Relaxed structures: InTe

In InTe, a fraction x of the Te atoms was replaced by Se. Every composition used one cell of 8 atoms with 4 of these sites, and the atoms and the lattice relaxed.

InTe (I4/mcm), relaxed in N12 (VASP):
{"group": "I4/mcm", "cell": {"a": 8.431, "c": 7.047}, "sites": [["In", "4a", 0, 0, 0.25], ["In", "4b", 0, 0.5, 0.25], ["Te", "8h", 0.1844, 0.3156, 0.5]]}

In2TeSe (Ima2), unstable to distortion according to a learned potential, relaxed in r2SCAN (our DFT code):
{"group": "Ima2", "cell": {"a": 6.988, "b": 8.419, "c": 8.413}, "sites": [["In", "4a", 0, 0, 0.2475], ["In", "4a", 0, 0, 0.7418], ["Se", "4b", 0.25, 0.1666, 0.5793], ["Te", "4b", 0.25, 0.6835, 0.4313]]}

In2TeSe (Ima2), unstable to distortion according to a learned potential, relaxed in N12 (VASP):
{"group": "Ima2", "cell": {"a": 6.87, "b": 8.305, "c": 8.281}, "sites": [["In", "4a", 0, 0, 0.2489], ["In", "4a", 0, 0, 0.7413], ["Se", "4b", 0.25, 0.1699, 0.5757], ["Te", "4b", 0.25, 0.6859, 0.4342]]}

In2TeSe (Ima2), unstable to distortion according to a learned potential, relaxed in HSE06 (our DFT code):
{"group": "Ima2", "cell": {"a": 6.987, "b": 8.426, "c": 8.404}, "sites": [["In", "4a", 0, 0, 0.2479], ["In", "4a", 0, 0, 0.7419], ["Se", "4b", 0.25, 0.1654, 0.5797], ["Te", "4b", 0.25, 0.6829, 0.4304]]}

InSe (I4/mcm), unstable to distortion according to a learned potential, relaxed in N12 (VASP):
{"group": "I4/mcm", "cell": {"a": 8.054, "c": 6.727}, "sites": [["In", "4a", 0, 0, 0.25], ["In", "4b", 0, 0.5, 0.25], ["Se", "8h", 0.1747, 0.3253, 0.5]]}

InSe (I4/mcm), unstable to distortion according to a learned potential, relaxed in HSE06 (our DFT code):
{"group": "I4/mcm", "cell": {"a": 8.166, "c": 6.828}, "sites": [["In", "4a", 0, 0, 0.25], ["In", "4b", 0, 0.5, 0.25], ["Se", "8h", 0.1715, 0.3285, 0.5]]}
